Monoclinic Ca3LaCd4Si4 from first principles

This crystal was modelled from LaZnSi (P63/mmc) by replacing Zn by Cd, then replacing 75% of the La by Ca in an ordered pattern.

Method
The DFT code relaxed the cell in r2SCAN, with the DFT code's soft PAW datasets, plane waves to 500 eV, Gaussian smearing of 0.1 eV. A copy was also relaxed with PBEsol and the machine-learned potential MACE-MPA-0.

Computing times, on virtual CPUs of a shared AMD EPYC server
Method | k-points | One run
r2SCAN | 7×7×7 | 1.7 min on 2 CPUs
PBEsol | 7×7×7 | 1.9 min on 1 CPU
MACE-MPA-0 | n/a | under 1 s on 1 CPU
One run is the wall time to compute the 12-atom cell from scratch, at fixed geometry with those k-points, plus any analysis of its bands, orbitals and charges, which differs between methods.

A machine-learned potential finds that this structure, once disturbed, distorts and gains at least 14 meV per atom. The density of states is a broadened average over interpolated bands, and can be 20% or more from the value at the Fermi level itself.

Structure
The crystal is monoclinic (C2/m). Its primitive cell in fractional coordinates:
a, b, c = 4.496, 7.768, 9.365 Å; α, β, γ = 114.74°, 76.11°, 90°
Si 0.1271 0.2062 0.7458
Si 0.6248 0.7072 0.7504
Si 0.8752 0.7928 0.2496
Si 0.3729 0.2938 0.2542
Cd 0.3804 0.9507 0.2392
Cd 0.8739 0.4627 0.2522
Cd 0.6261 0.0373 0.7478
Cd 0.1196 0.5493 0.7608
Ca 0.0009 0.0041 0.9982
Ca 0.4991 0.4959 0.0018
Ca 0.25 0.75 0.5
La 0.75 0.25 0.5

Properties
Property | r2SCAN | PBEsol | MACE-MPA-0
Formation energy (eV/atom) | −0.432 | −0.406 | −0.372
Volume per atom (Å³) | 23.88 | 22.66 | 23.38
Bulk modulus (GPa) | n/a | 53 | 52
Density of states within 0.4 eV of E_F (states/eV per atom) | 0.34 | 0.36 | n/a
Shear modulus (GPa) | n/a | 34 | 32

It has no band gap in r2SCAN.

Stability
At 0 K, r2SCAN finds no imaginary vibration at the zone centre, though PBEsol finds it unstable, with imaginary vibration at the zone centre (down to 77i cm⁻¹).